Relaxed structures: PdIn

In PdIn, every In atom was replaced by Ga or Cd. Each began in the structure of PdIn, and the atoms and the lattice relaxed within its symmetry.

PdIn (Pm-3m), relaxed in r2SCAN (our DFT code):
{"group": "Pm-3m", "cell": {"a": 3.267}, "sites": [["In", "1b", 0.5, 0.5, 0.5], ["Pd", "1a", 0, 0, 0]]}

PdIn (Pm-3m), relaxed in PBEsol+SOC (VASP):
{"group": "Pm-3m", "cell": {"a": 3.247}, "sites": [["In", "1b", 0.5, 0.5, 0.5], ["Pd", "1a", 0, 0, 0]]}

PdIn (Pm-3m), relaxed in rSCAN (GPAW):
{"group": "Pm-3m", "cell": {"a": 3.268}, "sites": [["In", "1b", 0.5, 0.5, 0.5], ["Pd", "1a", 0, 0, 0]]}

PdIn (Pm-3m), relaxed in HSE06 (our DFT code):
{"group": "Pm-3m", "cell": {"a": 3.271}, "sites": [["In", "1b", 0.5, 0.5, 0.5], ["Pd", "1a", 0, 0, 0]]}

PdIn (Pm-3m), relaxed in rev-vdW-DF2 (CP2K):
{"group": "Pm-3m", "cell": {"a": 3.296}, "sites": [["In", "1b", 0.5, 0.5, 0.5], ["Pd", "1a", 0, 0, 0]]}

PdGa (Pm-3m), relaxed in PBEsol+SOC (VASP):
{"group": "Pm-3m", "cell": {"a": 3.065}, "sites": [["Ga", "1b", 0.5, 0.5, 0.5], ["Pd", "1a", 0, 0, 0]]}

PdGa (Pm-3m), relaxed in rSCAN (GPAW):
{"group": "Pm-3m", "cell": {"a": 3.073}, "sites": [["Ga", "1b", 0.5, 0.5, 0.5], ["Pd", "1a", 0, 0, 0]]}

PdCd (Pm-3m), unstable to distortion according to a learned potential, relaxed in r2SCAN (our DFT code):
{"group": "Pm-3m", "cell": {"a": 3.237}, "sites": [["Cd", "1b", 0.5, 0.5, 0.5], ["Pd", "1a", 0, 0, 0]]}

PdCd (Pm-3m), unstable to distortion according to a learned potential, relaxed in PBEsol (Quantum ESPRESSO):
{"group": "Pm-3m", "cell": {"a": 3.209}, "sites": [["Cd", "1b", 0.5, 0.5, 0.5], ["Pd", "1a", 0, 0, 0]]}

PdCd (Pm-3m), unstable to distortion according to a learned potential, relaxed in PBEsol+SOC (VASP):
{"group": "Pm-3m", "cell": {"a": 3.217}, "sites": [["Cd", "1b", 0.5, 0.5, 0.5], ["Pd", "1a", 0, 0, 0]]}

PdCd (Pm-3m), unstable to distortion according to a learned potential, relaxed in rSCAN (GPAW):
{"group": "Pm-3m", "cell": {"a": 3.237}, "sites": [["Cd", "1b", 0.5, 0.5, 0.5], ["Pd", "1a", 0, 0, 0]]}

PdCd (Pm-3m), unstable to distortion according to a learned potential, relaxed in HSE06 (our DFT code):
{"group": "Pm-3m", "cell": {"a": 3.251}, "sites": [["Cd", "1b", 0.5, 0.5, 0.5], ["Pd", "1a", 0, 0, 0]]}

PdCd (Pm-3m), unstable to distortion according to a learned potential, relaxed in rev-vdW-DF2 (CP2K):
{"group": "Pm-3m", "cell": {"a": 3.267}, "sites": [["Cd", "1b", 0.5, 0.5, 0.5], ["Pd", "1a", 0, 0, 0]]}

PdCd (Pm-3m), held on the lattice of PdIn, relaxed in r2SCAN (our DFT code):
{"group": "Pm-3m", "cell": {"a": 3.267}, "sites": [["Cd", "1b", 0.5, 0.5, 0.5], ["Pd", "1a", 0, 0, 0]]}

PdCd (Pm-3m), held on the lattice of PdIn, relaxed in PBEsol (Quantum ESPRESSO):
{"group": "Pm-3m", "cell": {"a": 3.243}, "sites": [["Cd", "1b", 0.5, 0.5, 0.5], ["Pd", "1a", 0, 0, 0]]}

PdCd (Pm-3m), held on the lattice of PdIn, relaxed in PBEsol+SOC (VASP):
{"group": "Pm-3m", "cell": {"a": 3.247}, "sites": [["Cd", "1b", 0.5, 0.5, 0.5], ["Pd", "1a", 0, 0, 0]]}

PdCd (Pm-3m), held on the lattice of PdIn, relaxed in rSCAN (GPAW):
{"group": "Pm-3m", "cell": {"a": 3.268}, "sites": [["Cd", "1b", 0.5, 0.5, 0.5], ["Pd", "1a", 0, 0, 0]]}

PdCd (Pm-3m), held on the lattice of PdIn, relaxed in HSE06 (our DFT code):
{"group": "Pm-3m", "cell": {"a": 3.271}, "sites": [["Cd", "1b", 0.5, 0.5, 0.5], ["Pd", "1a", 0, 0, 0]]}

PdCd (Pm-3m), held on the lattice of PdIn, relaxed in rev-vdW-DF2 (CP2K):
{"group": "Pm-3m", "cell": {"a": 3.296}, "sites": [["Cd", "1b", 0.5, 0.5, 0.5], ["Pd", "1a", 0, 0, 0]]}
